Relaxed structures: MoP

Films of MoP were cut with (10-10) or (11-20) faces. Each has the bulk's composition, and bare surfaces. The in-plane lattice was held at the bulk's, and all atoms relaxed.

The (10-10) surface of MoP (P63/mmc), 14.0 Å film, relaxed in PBE:
20
Lattice="3.2301 0 0 0 6.4396 0 0 0 26.0545" pbc="T T F"
P 0 4.83 6.465
Mo 1.615 3.278 7.608
Mo 1.615 6.381 7.608
P 0 1.61 8.255
P 1.615 4.83 9.314
Mo 0 0.011 10.241
Mo 0 3.208 10.241
P 1.615 1.61 11.154
P 0 4.83 12.077
Mo 1.615 0 13.027
Mo 1.615 3.22 13.027
P 0 1.61 13.977
P 1.615 4.83 14.9
Mo 0 3.231 15.814
Mo 0 6.428 15.814
P 1.615 1.61 16.74
P 0 4.83 17.799
Mo 1.615 0.059 18.447
Mo 1.615 3.161 18.447
P 0 1.61 19.589

The (11-20) surface of MoP (P63/mmc), 12.9 Å film, relaxed in PBE:
32
Lattice="6.4396 0 0 0 5.5948 0 0 0 24.3055" pbc="T T F"
P 1.61 1.075 6.354
P 4.83 4.52 6.354
Mo 0 2.797 6.808
Mo 3.22 2.797 6.808
Mo 0 0 8.106
Mo 3.22 0 8.106
P 4.83 1.828 8.132
P 1.61 3.767 8.132
P 1.61 0.926 9.674
P 4.83 4.669 9.674
Mo 0 2.797 9.782
Mo 3.22 2.797 9.782
Mo 0 0 11.3
Mo 3.22 0 11.3
P 4.83 1.873 11.367
P 1.61 3.722 11.367
P 1.61 0.925 12.939
P 4.83 4.67 12.939
Mo 0 2.797 13.005
Mo 3.22 2.797 13.005
Mo 0 0 14.524
Mo 3.22 0 14.524
P 4.83 1.871 14.631
P 1.61 3.723 14.631
P 1.61 0.97 16.173
Mo 0 2.797 16.199
Mo 3.22 2.797 16.199
P 4.83 4.625 16.173
Mo 0 0 17.498
Mo 3.22 0 17.498
P 4.83 1.722 17.952
P 1.61 3.872 17.952
